KH2MnPO5 (Pmn21)

The starting structure is Materials Project mp-23973.

We optimised the atoms and lattice with plane-wave r2SCAN in VASP, keeping the symmetry. We then ran the hybrid HSE06 (VASP) on the result.

Computing times, on virtual CPUs of a shared Intel Xeon server
Method | k-points | One run
r2SCAN (VASP) | 4×3×4 | not given
r2SCAN (GPAW) | 4×3×4 | 45 min on 8 CPUs
r2SCAN+SOC (VASP) | 4×3×4 | not given
rSCAN (VASP) | 4×3×4 | not given
mTASK (VASP) | 4×3×4 | not given
HSE06 (VASP) | 2×2×3 | not given
PBEsol+DMFT (w2dynamics) | 8×6×4 | not given
One run is the wall time to compute the 20-atom cell from scratch, at fixed geometry with those k-points, plus any analysis of its bands, orbitals and charges, which differs between methods. DMFT's k-points and times are for primitive cells, which can have fewer atoms, and one run covers its bands and all the iterations of its loop.

The formation energy's elemental references include antiferromagnetic fcc Mn and orthorhombic P. Bulk KH2MnPO5 was computed with parallel spins. At its relaxed geometry under PBEsol, one antiparallel start ends about 30 meV per magnetic atom lower, so the moment, gap and stability given are not the ground state's. A review of the runs doubts the band gap from HSE06 (VASP), as the run may have ended in a false, metastable or unconverged electronic or spin state.

Band gap (eV): r2SCAN gives 2.97, HSE06 gives 4.55
Formation energy (eV/atom): r2SCAN gives −2.030
Spin moment per atom (μB): r2SCAN gives 0.50, HSE06 gives 0.50
Volume per atom (Å³): r2SCAN gives 11.43

In r2SCAN the valence edge is mainly Mn d and O p. Dynamical mean-field theory (PBEsol+DMFT in w2dynamics; U = 6.8 eV and J = 0.76 eV on Mn d; a static U of 8 eV on O p and 2 eV on P p) describes the paramagnet at 600 K. Such results depend on U and J, and a gap is typically 0.6 eV off. The paramagnet is an insulator, whose gap is set by a wide band with few states. It has a gap of about 5.4 eV and unscreened d moments of up to 4.9 μB.

The measured lattice constant c is 4.9058 Å (quoted by Yang et al., 2024), while r2SCAN gives 4.841 Å. The measured lattice constant a is 5.6768 Å (quoted by Yang et al., 2024), while r2SCAN gives 5.678 Å. The measured lattice constant b is 8.3358 Å (quoted by Yang et al., 2024), while r2SCAN gives 8.312 Å. The measured volume per atom is 11.61 Å³ (quoted by Yang et al., 2024), while r2SCAN gives 11.43 Å³.

At 0 K, the machine-learned potential PET-OMat-S finds it unstable against strain.

data_KH2MnPO5
_symmetry_space_group_name_H-M 'Pmn21'
_symmetry_Int_Tables_number 31
_cell_length_a 5.678
_cell_length_b 8.312
_cell_length_c 4.841
_cell_angle_alpha 90
_cell_angle_beta 90
_cell_angle_gamma 90
loop_
_atom_site_label
_atom_site_fract_x
_atom_site_fract_y
_atom_site_fract_z
H1 0.1373 0.2991 0.5524
O1 0 0.2869 0.4317
O2 0 0.6835 0.8499
O3 0 0.8999 0.4889
O4 0.2177 0.638 0.3994
P1 0 0.7202 0.5405
K1 0 0.0414 0.9953
Mn1 0 0.4802 0.1042